Relaxed structures: Pb2Cd2S3Se

Superlattices of Pb2Cd2S3Se and Pb2Hg2S3Se were built with (0001) interfaces. Each has n planes of Cd and then n of Hg, and n was varied. Each stands free: its atoms and lattice relaxed, so the two kinds of layer share one in-plane lattice. The two pure crystals are given unstrained, in the same structure.

Pb2Cd2S3Se (R3m), relaxed in HSE06 (VASP):
{"group": "R3m", "cell": {"a": 4.075, "c": 39.951}, "sites": [["Cd", "3a", 0, 0, 0.3777], ["Cd", "3a", 0, 0, 0.8747], ["Pb", "3a", 0, 0, 0.1261], ["Pb", "3a", 0, 0, 0.6229], ["S", "3a", 0, 0, 0.244], ["S", "3a", 0, 0, 0.5038], ["S", "3a", 0, 0, 0.747], ["Se", "3a", 0, 0, 0.0039]]}

Pb2Cd2S3Se (R3m), relaxed in r2SCAN (VASP):
{"group": "R3m", "cell": {"a": 4.077, "c": 40.036}, "sites": [["Cd", "3a", 0, 0, 0.1254], ["Cd", "3a", 0, 0, 0.6224], ["Pb", "3a", 0, 0, 0.3772], ["Pb", "3a", 0, 0, 0.874], ["S", "3a", 0, 0, 0.253], ["S", "3a", 0, 0, 0.4961], ["S", "3a", 0, 0, 0.7561], ["Se", "3a", 0, 0, 0.9959]]}

Pb2CdHgS3Se (R3m), 1 + 1 superlattice, unstable to distortion according to a learned potential, relaxed in PBEsol (VASP):
{"group": "R3m", "cell": {"a": 4.062, "c": 39.27}, "sites": [["Cd", "3a", 0, 0, 0.6222], ["Hg", "3a", 0, 0, 0.1254], ["Pb", "3a", 0, 0, 0.3773], ["Pb", "3a", 0, 0, 0.874], ["S", "3a", 0, 0, 0.2532], ["S", "3a", 0, 0, 0.4969], ["S", "3a", 0, 0, 0.7552], ["Se", "3a", 0, 0, 0.9958]]}

Pb2CdHgS3Se (R3m), 1 + 1 superlattice, unstable to distortion according to a learned potential, relaxed in r2SCAN (VASP):
{"group": "R3m", "cell": {"a": 4.103, "c": 39.851}, "sites": [["Cd", "3a", 0, 0, 0.3778], ["Hg", "3a", 0, 0, 0.8749], ["Pb", "3a", 0, 0, 0.1261], ["Pb", "3a", 0, 0, 0.623], ["S", "3a", 0, 0, 0.2449], ["S", "3a", 0, 0, 0.5027], ["S", "3a", 0, 0, 0.7467], ["Se", "3a", 0, 0, 0.004]]}

Pb2CdHgS3Se (R3m), 2 + 2 superlattice, unstable to distortion according to a learned potential, relaxed in HSE06 (VASP):
{"group": "R3m", "cell": {"a": 4.095, "c": 79.624}, "sites": [["Cd", "3a", 0, 0, 0.6887], ["Cd", "3a", 0, 0, 0.9373], ["Hg", "3a", 0, 0, 0.1888], ["Hg", "3a", 0, 0, 0.4372], ["Pb", "3a", 0, 0, 0.063], ["Pb", "3a", 0, 0, 0.3114], ["Pb", "3a", 0, 0, 0.5631], ["Pb", "3a", 0, 0, 0.8113], ["S", "3a", 0, 0, 0.1224], ["S", "3a", 0, 0, 0.252], ["S", "3a", 0, 0, 0.3735], ["S", "3a", 0, 0, 0.622], ["S", "3a", 0, 0, 0.7515], ["S", "3a", 0, 0, 0.874], ["Se", "3a", 0, 0, 0.002], ["Se", "3a", 0, 0, 0.5017]]}

Pb2CdHgS3Se (R3m), 2 + 2 superlattice, unstable to distortion according to a learned potential, relaxed in PBEsol (VASP):
{"group": "R3m", "cell": {"a": 4.06, "c": 78.615}, "sites": [["Cd", "3a", 0, 0, 0.0627], ["Cd", "3a", 0, 0, 0.3112], ["Hg", "3a", 0, 0, 0.5629], ["Hg", "3a", 0, 0, 0.8111], ["Pb", "3a", 0, 0, 0.1888], ["Pb", "3a", 0, 0, 0.4369], ["Pb", "3a", 0, 0, 0.6887], ["Pb", "3a", 0, 0, 0.9371], ["S", "3a", 0, 0, 0.1259], ["S", "3a", 0, 0, 0.2485], ["S", "3a", 0, 0, 0.3781], ["S", "3a", 0, 0, 0.6266], ["S", "3a", 0, 0, 0.7478], ["S", "3a", 0, 0, 0.8777], ["Se", "3a", 0, 0, 0.4982], ["Se", "3a", 0, 0, 0.9979]]}

Pb2CdHgS3Se (R3m), 2 + 2 superlattice, unstable to distortion according to a learned potential, relaxed in r2SCAN (VASP):
{"group": "R3m", "cell": {"a": 4.1, "c": 79.76}, "sites": [["Cd", "3a", 0, 0, 0.6887], ["Cd", "3a", 0, 0, 0.9373], ["Hg", "3a", 0, 0, 0.1889], ["Hg", "3a", 0, 0, 0.4371], ["Pb", "3a", 0, 0, 0.0629], ["Pb", "3a", 0, 0, 0.3114], ["Pb", "3a", 0, 0, 0.5631], ["Pb", "3a", 0, 0, 0.8113], ["S", "3a", 0, 0, 0.1225], ["S", "3a", 0, 0, 0.2522], ["S", "3a", 0, 0, 0.3734], ["S", "3a", 0, 0, 0.622], ["S", "3a", 0, 0, 0.7514], ["S", "3a", 0, 0, 0.8742], ["Se", "3a", 0, 0, 0.002], ["Se", "3a", 0, 0, 0.5017]]}

Pb2Hg2S3Se (R3m), unstable to distortion according to a learned potential, relaxed in HSE06 (VASP):
{"group": "R3m", "cell": {"a": 4.159, "c": 40.861}, "sites": [["Hg", "3a", 0, 0, 0.1329], ["Hg", "3a", 0, 0, 0.6295], ["Pb", "3a", 0, 0, 0.3811], ["Pb", "3a", 0, 0, 0.8779], ["S", "3a", 0, 0, 0.2469], ["S", "3a", 0, 0, 0.4904], ["S", "3a", 0, 0, 0.75], ["Se", "3a", 0, 0, 0.9914]]}

Pb2Hg2S3Se (R3m), unstable to distortion according to a learned potential, relaxed in r2SCAN (VASP):
{"group": "R3m", "cell": {"a": 4.128, "c": 39.678}, "sites": [["Hg", "3a", 0, 0, 0.377], ["Hg", "3a", 0, 0, 0.8738], ["Pb", "3a", 0, 0, 0.1257], ["Pb", "3a", 0, 0, 0.6222], ["S", "3a", 0, 0, 0.2455], ["S", "3a", 0, 0, 0.5035], ["S", "3a", 0, 0, 0.7487], ["Se", "3a", 0, 0, 0.0037]]}
